Relaxed structures: HfTi3CrC5

One point defect at a time was put into HfTi3CrC5: C vacancy (site 5 of 5); Hf-on-Cr antisite; Hf vacancy. The perfect cell has 40 atoms. Its lattice was held, and the atoms relaxed.

A neutral C vacancy (site 5 of 5) in HfTi3CrC5 (R3m), 40-atom cell, spin-polarized, relaxed in r2SCAN:
{"group": "R3m", "cell": {"a": 6.151, "c": 37.37}, "sites": [["C", "3a", 0, 0, 0.0965], ["C", "3a", 0, 0, 0.3041], ["C", "3a", 0, 0, 0.4968], ["C", "3a", 0, 0, 0.9047], ["C", "9b", 0.0005, 0.5003, 0.6977], ["C", "9b", 0.0006, 0.5003, 0.9044], ["C", "9b", 0.0061, 0.503, 0.3052], ["C", "9b", 0.167, 0.3339, 0.8303], ["C", "9b", 0.1681, 0.3361, 0.4299], ["Cr", "3a", 0, 0, 0.0019], ["Cr", "9b", 0.0161, 0.508, 0.9987], ["Hf", "3a", 0, 0, 0.2005], ["Hf", "9b", 0.0001, 0.5, 0.2006], ["Ti", "3a", 0, 0, 0.397], ["Ti", "3a", 0, 0, 0.6048], ["Ti", "3a", 0, 0, 0.7967], ["Ti", "9b", 0.0027, 0.5014, 0.6033], ["Ti", "9b", 0.1679, 0.3357, 0.1313], ["Ti", "9b", 0.1723, 0.3446, 0.7321]]}

A neutral C vacancy (site 5 of 5) in HfTi3CrC5 (R3m), 40-atom cell, spin-polarized, relaxed in PBEsol:
{"group": "R3m", "cell": {"a": 6.105, "c": 37.109}, "sites": [["C", "3a", 0, 0, 0.095], ["C", "3a", 0, 0, 0.5034], ["C", "3a", 0, 0, 0.6969], ["C", "3a", 0, 0, 0.9042], ["C", "9b", 0.0003, 0.5002, 0.0953], ["C", "9b", 0.0008, 0.5004, 0.5033], ["C", "9b", 0.0034, 0.5017, 0.9036], ["C", "9b", 0.005, 0.5025, 0.3027], ["C", "9b", 0.1701, 0.3402, 0.0273], ["Cr", "3a", 0, 0, 0.999], ["Cr", "9b", 0.1819, 0.3639, 0.3344], ["Hf", "3a", 0, 0, 0.7994], ["Hf", "9b", 0.0002, 0.5001, 0.799], ["Ti", "3a", 0, 0, 0.2038], ["Ti", "3a", 0, 0, 0.3939], ["Ti", "3a", 0, 0, 0.6029], ["Ti", "9b", 0.0027, 0.5014, 0.2023], ["Ti", "9b", 0.0118, 0.5059, 0.6021], ["Ti", "9b", 0.1677, 0.3354, 0.7294]]}

A neutral Hf-on-Cr antisite in HfTi3CrC5 (R3m), 40-atom cell, relaxed in r2SCAN:
{"group": "R3m", "cell": {"a": 6.151, "c": 37.37}, "sites": [["C", "3a", 0, 0, 0.0978], ["C", "3a", 0, 0, 0.303], ["C", "3a", 0, 0, 0.4971], ["C", "3a", 0, 0, 0.6974], ["C", "3a", 0, 0, 0.9038], ["C", "9b", 0.0001, 0.5, 0.497], ["C", "9b", 0.0014, 0.5007, 0.9037], ["C", "9b", 0.013, 0.5065, 0.3029], ["C", "9b", 0.1677, 0.3354, 0.431], ["C", "9b", 0.1743, 0.3486, 0.0324], ["Cr", "9b", 0.0268, 0.5134, 0.0008], ["Hf", "3a", 0, 0, 0.0007], ["Hf", "3a", 0, 0, 0.2002], ["Hf", "9b", 0.0003, 0.5001, 0.2003], ["Ti", "3a", 0, 0, 0.3993], ["Ti", "3a", 0, 0, 0.6041], ["Ti", "3a", 0, 0, 0.7975], ["Ti", "9b", 0.0009, 0.5005, 0.7973], ["Ti", "9b", 0.005, 0.5025, 0.3978], ["Ti", "9b", 0.1675, 0.335, 0.9364]]}

A neutral Hf-on-Cr antisite in HfTi3CrC5 (R3m), 40-atom cell, relaxed in PBEsol:
{"group": "R3m", "cell": {"a": 6.105, "c": 37.109}, "sites": [["C", "3a", 0, 0, 0.096], ["C", "3a", 0, 0, 0.3032], ["C", "3a", 0, 0, 0.5031], ["C", "3a", 0, 0, 0.6972], ["C", "3a", 0, 0, 0.9024], ["C", "9b", 0.0021, 0.5011, 0.9024], ["C", "9b", 0.0153, 0.5077, 0.3008], ["C", "9b", 0.1667, 0.3333, 0.8365], ["C", "9b", 0.1673, 0.3345, 0.4294], ["C", "9b", 0.1741, 0.3482, 0.0301], ["Cr", "9b", 0.1802, 0.3603, 0.3326], ["Hf", "3a", 0, 0, 0.7998], ["Hf", "3a", 0, 0, 0.9992], ["Hf", "9b", 0.1667, 0.3334, 0.133], ["Ti", "3a", 0, 0, 0.2027], ["Ti", "3a", 0, 0, 0.3961], ["Ti", "3a", 0, 0, 0.6006], ["Ti", "9b", 0.0017, 0.5008, 0.3967], ["Ti", "9b", 0.1671, 0.3342, 0.5361], ["Ti", "9b", 0.169, 0.338, 0.9356]]}

A neutral Hf vacancy in HfTi3CrC5 (R3m), 40-atom cell, spin-polarized, relaxed in r2SCAN:
{"group": "R3m", "cell": {"a": 6.151, "c": 37.37}, "sites": [["C", "3a", 0, 0, 0.0973], ["C", "3a", 0, 0, 0.3038], ["C", "3a", 0, 0, 0.4976], ["C", "3a", 0, 0, 0.6972], ["C", "3a", 0, 0, 0.9038], ["C", "9b", 0.0002, 0.5001, 0.0966], ["C", "9b", 0.0057, 0.5028, 0.4956], ["C", "9b", 0.1671, 0.3342, 0.0308], ["C", "9b", 0.1674, 0.3349, 0.6379], ["C", "9b", 0.1696, 0.3392, 0.2394], ["Cr", "3a", 0, 0, 0.9995], ["Cr", "9b", 0.0034, 0.5017, 0.0008], ["Hf", "9b", 0.1668, 0.3335, 0.5338], ["Ti", "3a", 0, 0, 0.3984], ["Ti", "3a", 0, 0, 0.6041], ["Ti", "3a", 0, 0, 0.7972], ["Ti", "9b", 0.0056, 0.5028, 0.7984], ["Ti", "9b", 0.1668, 0.3336, 0.7308], ["Ti", "9b", 0.1694, 0.3388, 0.9361]]}

A neutral Hf vacancy in HfTi3CrC5 (R3m), 40-atom cell, spin-polarized, relaxed in PBEsol:
{"group": "R3m", "cell": {"a": 6.105, "c": 37.109}, "sites": [["C", "3a", 0, 0, 0.096], ["C", "3a", 0, 0, 0.3038], ["C", "3a", 0, 0, 0.5028], ["C", "3a", 0, 0, 0.6961], ["C", "3a", 0, 0, 0.9033], ["C", "9b", 0.0005, 0.5003, 0.9034], ["C", "9b", 0.0033, 0.5017, 0.3029], ["C", "9b", 0.0039, 0.502, 0.6949], ["C", "9b", 0.0048, 0.5024, 0.0936], ["C", "9b", 0.1686, 0.3372, 0.8377], ["Cr", "3a", 0, 0, 0.0021], ["Cr", "9b", 0.1749, 0.3498, 0.332], ["Hf", "9b", 0, 0.5, 0.7994], ["Ti", "3a", 0, 0, 0.2029], ["Ti", "3a", 0, 0, 0.3949], ["Ti", "3a", 0, 0, 0.6012], ["Ti", "9b", 0.0044, 0.5022, 0.3969], ["Ti", "9b", 0.1668, 0.3336, 0.9365], ["Ti", "9b", 0.1692, 0.3384, 0.5352]]}
